Monoclinic Ag3Zn8 from first principles

Ag3Zn8 was modelled from Au3Cu8 (C2/m) by replacing Cu by Zn, then replacing Au by Ag.

How was it computed?
The geometry is from PBEsol (420 eV cutoff) under symmetry constraints. Values from the hybrid HSE06 and the machine-learned potential PET-OMat-S follow a separate relaxation.

Computing times, on virtual CPUs of a shared AMD EPYC server
Method | k-points | One run
PBEsol | 10×10×4 | 96 s on 1 CPU
r2SCAN | 10×10×4 | 85 s on 1 CPU
HSE06 | 10×10×4 | 64 s on 12 CPUs
HISS | 10×10×4 | 65 s on 12 CPUs
PET-OMat-S | n/a | under 1 s on 1 CPU
One run is the wall time to compute the 11-atom cell from scratch, at fixed geometry with those k-points, plus any analysis of its bands, orbitals and charges, which differs between methods.

PBEsol: This metal's shear constants change too much with the k-mesh or smearing to give. HSE06 tends to make a metal's bands too wide and its moments too large, so a GGA is often nearer to measurement. The density of states is a broadened average over interpolated bands, and can be 20% or more from the value at the Fermi level itself.

Where are the atoms?
data_Ag3Zn8
_symmetry_space_group_name_H-M 'C2/m'
_symmetry_Int_Tables_number 12
_cell_length_a 8.767
_cell_length_b 3.816
_cell_length_c 9.882
_cell_angle_alpha 90
_cell_angle_beta 104.37
_cell_angle_gamma 90
loop_
_atom_site_label
_atom_site_fract_x
_atom_site_fract_y
_atom_site_fract_z
Zn1 0.183 0 0.2726
Zn2 0.7267 0 0.0888
Zn3 0.3621 0 0.5466
Zn4 0.4558 0 0.182
Ag1 0 0 0
Ag2 0.0928 0 0.6412

What does the calculation predict?
Formation energy (eV/atom): PBEsol gives −0.030, HSE06 gives −0.023, PET-OMat-S gives −0.028
Volume per atom (Å³): PBEsol gives 14.56, HSE06 gives 15.43, PET-OMat-S gives 15.64
Bulk modulus (GPa): PBEsol gives 104, PET-OMat-S gives 79
Density of states within 0.4 eV of E_F (states/eV per atom): PBEsol gives 0.24, HSE06 gives 0.22
Highest phonon at Γ (cm⁻¹): PBEsol gives 183, PET-OMat-S gives 161

It has no band gap in PBEsol, and the states at the Fermi level are mainly Zn p and Zn s. It has none in HSE06 or HISS either.

What is known of its stability?
At 0 K, PBEsol finds no imaginary vibration at the zone centre.